Relaxed structures: Ru

Films of Ru with (11-20) faces were cut to different thicknesses. Each has the bulk's composition, and bare surfaces. The in-plane lattice was held at the bulk's, and all atoms relaxed.

The (11-20) surface of Ru (P63/mmc), 4.1 Å film, relaxed in PBE (VASP):
6
Lattice="4.2893 0 0 0 4.7143 0 0 0 15.7218" pbc="T T F"
Ru 3.217 0.643 6.623
Ru 1.072 4.071 6.623
Ru 1.072 1.714 7.861
Ru 3.217 3.001 7.861
Ru 3.217 0.643 9.098
Ru 1.072 4.071 9.098
